W4V2CN (P-3m1)

W4V2CN was modelled from Ti4V2CN (P-3m1; itself made from Ti4Al2CN by substitution) by replacing Ti by W.

How was it computed?
The geometry is from r2SCAN (our DFT code, 500 eV cutoff) under symmetry constraints. Values from the hybrid HSE06 (our DFT code) and PBEsol (our DFT code) follow a separate relaxation.

Computing times, on virtual CPUs of a shared AMD EPYC server
Method | k-points | One run
r2SCAN (our DFT code) | 16×16×3 | 61 s on 1 CPU
r2SCAN (VASP) | 16×16×3 | not given
PBEsol (our DFT code) | 16×16×3 | 38 s on 1 CPU
MS0 (VASP) | 16×16×3 | not given
revTPSS (VASP) | 16×16×3 | not given
HSE06 (our DFT code) | 13×13×3 | 58 s on 8 CPUs
PBEsol+DMFT (w2dynamics) | 16×16×4 | not given
One run is the wall time to compute the 8-atom cell from scratch, at fixed geometry with those k-points, plus any analysis of its bands, orbitals and charges, which differs between methods. DMFT's k-points and times are for primitive cells, which can have fewer atoms, and one run covers its bands and all the iterations of its loop.

A machine-learned potential finds that this structure, once disturbed, distorts and gains at least 152 meV per atom. The formation energy's elemental references include diamond-cubic C. HSE06 tends to make a metal's bands too wide and its moments too large, so a GGA is often nearer to measurement. The density of states is a broadened average over interpolated bands, and can be 20% or more from the value at the Fermi level itself.

Where are the atoms?
The crystal is trigonal (P-3m1). Its primitive cell in JSON:
{"lattice_angstrom": [[2.9661, 0.0, 0.0], [-1.483, 2.5687, 0.0], [0.0, 0.0, 13.6068]], "species": ["C", "N", "W", "W", "W", "W", "V", "V"], "fractional": [[0.0, 0.0, 0.0], [0.0, 0.0, 0.5], [0.6667, 0.3333, 0.4063], [0.3333, 0.6667, 0.5937], [0.3333, 0.6667, 0.9088], [0.6667, 0.3333, 0.0912], [0.6667, 0.3333, 0.7494], [0.3333, 0.6667, 0.2506]]}

What is known of its stability?
At 0 K, the machine-learned potential MACE-MPA-0 finds it unstable, with imaginary vibration at the zone centre (down to 61i cm⁻¹). In r2SCAN it is unstable against its elements.

What does the calculation predict?
Method | Formation energy (eV/atom) | Volume per atom (Å³) | Density of states at E_F (states/eV per atom)
r2SCAN | 0.130 | 12.96 | 0.76
HSE06 | 0.169 | 12.79 | 0.57
PBEsol | 0.078 | 12.81 | 0.75

It has no band gap in r2SCAN, and the states at the Fermi level are mainly V d and W d. It has none in HSE06 either. Dynamical mean-field theory (PBEsol+DMFT in w2dynamics; U = 5.8 eV and J = 0.64 eV on V d; a static U of 6 eV on N p) describes the paramagnet at 600 K. Such results depend on U and J, and some true Mott insulators stay metals. The paramagnet is a Fermi liquid. It has a mass enhancement of 1.3 and no large unscreened d moment.